Relaxed structures: Sn3NO4F3

Hydrostatic pressure was applied to Sn3NO4F3. The atoms and the lattice relaxed at each pressure.

Sn3NO4F3 (R3), relaxed in HSE06 (our DFT code) (doubtful: two programs disagree under PBEsol):
{"group": "R3", "cell": {"a": 11.593, "c": 5.345}, "sites": [["F", "9b", 0.1435, 0.3989, 0.9945], ["N", "3a", 0, 0, 0.8651], ["O", "3a", 0, 0, 0.3451], ["O", "9b", 0.0612, 0.9374, 0.8675], ["Sn", "9b", 0.103, 0.8929, 0.3126]]}

Sn3NO4F3 (R3), relaxed in vdW-DF3-opt2 (Quantum ESPRESSO):
{"group": "R3", "cell": {"a": 11.246, "c": 5.184}, "sites": [["F", "9b", 0.1419, 0.3924, 0.6241], ["N", "3a", 0, 0, 0.4748], ["O", "3a", 0, 0, 0.9669], ["O", "9b", 0.0621, 0.9319, 0.4762], ["Sn", "9b", 0.1031, 0.8843, 0.9557]]}

Sn3NO4F3 (R3), relaxed in HISS (our DFT code):
{"group": "R3", "cell": {"a": 11.463, "c": 5.246}, "sites": [["F", "9b", 0.142, 0.3997, 0.6425], ["N", "3a", 0, 0, 0.5112], ["O", "3a", 0, 0, 0.9936], ["O", "9b", 0.0605, 0.9363, 0.5135], ["Sn", "9b", 0.101, 0.8897, 0.9644]]}

Sn3NO4F3 (R3), relaxed in LDA (SIESTA):
{"group": "R3", "cell": {"a": 10.843, "c": 4.969}, "sites": [["F", "9b", 0.0585, 0.4799, 0.3454], ["N", "3a", 0, 0, 0.1494], ["O", "3a", 0, 0, 0.6522], ["O", "9b", 0.1353, 0.0717, 0.1484], ["Sn", "9b", 0.2084, 0.7669, 0.3276]]}

Sn3NO4F3 (R3), at 2.5 GPa, relaxed in HSE06 (our DFT code) (doubtful: two programs disagree under PBEsol):
{"group": "R3", "cell": {"a": 10.995, "c": 5.114}, "sites": [["F", "9b", 0.1372, 0.3933, 0.9958], ["N", "3a", 0, 0, 0.8544], ["O", "3a", 0, 0, 0.3447], ["O", "9b", 0.0571, 0.9272, 0.8559], ["Sn", "9b", 0.0999, 0.8792, 0.3267]]}

Sn3NO4F3 (R3), at 2.5 GPa, relaxed in PBEsol (our DFT code) (doubtful: two programs disagree under PBEsol):
{"group": "R3", "cell": {"a": 10.811, "c": 5.006}, "sites": [["F", "9b", 0.0585, 0.4713, 0.7117], ["N", "3a", 0, 0, 0.5247], ["O", "3a", 0, 0, 0.0303], ["O", "9b", 0.1332, 0.0805, 0.5234], ["Sn", "9b", 0.2067, 0.7644, 0.71]]}

Sn3NO4F3 (R3), at 2.5 GPa, relaxed in r2SCAN (our DFT code) (doubtful: two programs disagree under PBEsol):
{"group": "R3", "cell": {"a": 10.881, "c": 5.033}, "sites": [["F", "9b", 0.1369, 0.3913, 0.9883], ["N", "3a", 0, 0, 0.8563], ["O", "3a", 0, 0, 0.3495], ["O", "9b", 0.0648, 0.9319, 0.8581], ["Sn", "9b", 0.101, 0.8776, 0.3297]]}

Sn3NO4F3 (R3), at 2.5 GPa, relaxed in vdW-DF3-opt2 (Quantum ESPRESSO):
{"group": "R3", "cell": {"a": 10.844, "c": 5.027}, "sites": [["F", "9b", 0.1402, 0.3904, 0.635], ["N", "3a", 0, 0, 0.5007], ["O", "3a", 0, 0, 0.9969], ["O", "9b", 0.0519, 0.9183, 0.5016], ["Sn", "9b", 0.1004, 0.8749, 0.9862]]}

Sn3NO4F3 (R3), at 2.5 GPa, relaxed in HISS (our DFT code):
{"group": "R3", "cell": {"a": 10.937, "c": 5.052}, "sites": [["F", "9b", 0.1367, 0.3942, 0.9925], ["N", "3a", 0, 0, 0.8563], ["O", "3a", 0, 0, 0.3468], ["O", "9b", 0.0589, 0.9291, 0.8579], ["Sn", "9b", 0.0991, 0.8784, 0.3267]]}

Sn3NO4F3 (R3), at 5 GPa, relaxed in HSE06 (our DFT code) (doubtful: two programs disagree under PBEsol):
{"group": "R3", "cell": {"a": 10.714, "c": 4.984}, "sites": [["F", "9b", 0.0586, 0.47, 0.3461], ["N", "3a", 0, 0, 0.145], ["O", "3a", 0, 0, 0.6504], ["O", "9b", 0.1328, 0.0783, 0.144], ["Sn", "9b", 0.2063, 0.765, 0.3334]]}

Sn3NO4F3 (R3), at 5 GPa, relaxed in PBEsol (our DFT code) (doubtful: two programs disagree under PBEsol):
{"group": "R3", "cell": {"a": 10.559, "c": 4.888}, "sites": [["F", "9b", 0.057, 0.4707, 0.3526], ["N", "3a", 0, 0, 0.1428], ["O", "3a", 0, 0, 0.6451], ["O", "9b", 0.1335, 0.0941, 0.1417], ["Sn", "9b", 0.2011, 0.7629, 0.3317]]}

Sn3NO4F3 (R3), at 5 GPa, relaxed in r2SCAN (our DFT code) (doubtful: two programs disagree under PBEsol):
{"group": "R3", "cell": {"a": 10.645, "c": 4.915}, "sites": [["F", "9b", 0.1377, 0.3912, 0.6276], ["N", "3a", 0, 0, 0.5058], ["O", "3a", 0, 0, 0.0027], ["O", "9b", 0.0625, 0.927, 0.507], ["Sn", "9b", 0.0995, 0.8722, 0.9845]]}

Sn3NO4F3 (R3), at 5 GPa, relaxed in vdW-DF3-opt2 (Quantum ESPRESSO):
{"group": "R3", "cell": {"a": 10.58, "c": 4.915}, "sites": [["F", "9b", 0.1376, 0.3871, 0.6154], ["N", "3a", 0, 0, 0.5119], ["O", "3a", 0, 0, 0.0103], ["O", "9b", 0.0259, 0.8956, 0.5131], ["Sn", "9b", 0.0998, 0.8698, 0.9861]]}

Sn3NO4F3 (R3), at 5 GPa, relaxed in HISS (our DFT code):
{"group": "R3", "cell": {"a": 10.679, "c": 4.933}, "sites": [["F", "9b", 0.0595, 0.4702, 0.7027], ["N", "3a", 0, 0, 0.4935], ["O", "3a", 0, 0, 0.9989], ["O", "9b", 0.1324, 0.0761, 0.4923], ["Sn", "9b", 0.2065, 0.7648, 0.6856]]}

Sn3NO4F3 (R3), at 5 GPa, relaxed in LDA (SIESTA):
{"group": "R3", "cell": {"a": 10.427, "c": 4.749}, "sites": [["F", "9b", 0.1463, 0.3915, 0.9663], ["N", "3a", 0, 0, 0.8567], ["O", "3a", 0, 0, 0.359], ["O", "9b", 0.0655, 0.9252, 0.857], ["Sn", "9b", 0.098, 0.8655, 0.3496]]}

Sn3NO4F3 (R3), at 10 GPa, relaxed in HSE06 (our DFT code) (doubtful: two programs disagree under PBEsol):
{"group": "R3", "cell": {"a": 10.362, "c": 4.806}, "sites": [["F", "9b", 0.1378, 0.3908, 0.5842], ["N", "3a", 0, 0, 0.4928], ["O", "3a", 0, 0, 0.9927], ["O", "9b", 0.0383, 0.9046, 0.4933], ["Sn", "9b", 0.0976, 0.8665, 0.9639]]}

Sn3NO4F3 (R3), at 10 GPa, relaxed in PBEsol (our DFT code) (doubtful: two programs disagree under PBEsol):
{"group": "R3", "cell": {"a": 10.221, "c": 4.736}, "sites": [["F", "9b", 0.0524, 0.4678, 0.376], ["N", "3a", 0, 0, 0.1318], ["O", "3a", 0, 0, 0.6303], ["O", "9b", 0.1301, 0.1132, 0.1304], ["Sn", "9b", 0.1953, 0.7632, 0.3282]]}

Sn3NO4F3 (R3), at 10 GPa, relaxed in r2SCAN (our DFT code) (doubtful: two programs disagree under PBEsol):
{"group": "R3", "cell": {"a": 10.33, "c": 4.749}, "sites": [["F", "9b", 0.0583, 0.473, 0.38], ["N", "3a", 0, 0, 0.1311], ["O", "3a", 0, 0, 0.6291], ["O", "9b", 0.1374, 0.0896, 0.1306], ["Sn", "9b", 0.1994, 0.7648, 0.3247]]}

Sn3NO4F3 (R3), at 10 GPa, relaxed in vdW-DF3-opt2 (Quantum ESPRESSO):
{"group": "R3", "cell": {"a": 10.258, "c": 4.768}, "sites": [["F", "9b", 0.0484, 0.4669, 0.7565], ["N", "3a", 0, 0, 0.5052], ["O", "3a", 0, 0, 0.0041], ["O", "9b", 0.1271, 0.1185, 0.5037], ["Sn", "9b", 0.1977, 0.7669, 0.7]]}

Sn3NO4F3 (R3), at 10 GPa, relaxed in HISS (our DFT code):
{"group": "R3", "cell": {"a": 10.346, "c": 4.772}, "sites": [["F", "9b", 0.1392, 0.3924, 0.5818], ["N", "3a", 0, 0, 0.4934], ["O", "3a", 0, 0, 0.9938], ["O", "9b", 0.0467, 0.912, 0.4942], ["Sn", "9b", 0.0977, 0.8673, 0.9649]]}

Sn3NO4F3 (R3), at 10 GPa, relaxed in LDA (SIESTA):
{"group": "R3", "cell": {"a": 10.123, "c": 4.621}, "sites": [["F", "9b", 0.1341, 0.3799, 0.9452], ["N", "3a", 0, 0, 0.8702], ["O", "3a", 0, 0, 0.3735], ["O", "9b", 0.0046, 0.8772, 0.8713], ["Sn", "9b", 0.0945, 0.5665, 0.0137]]}
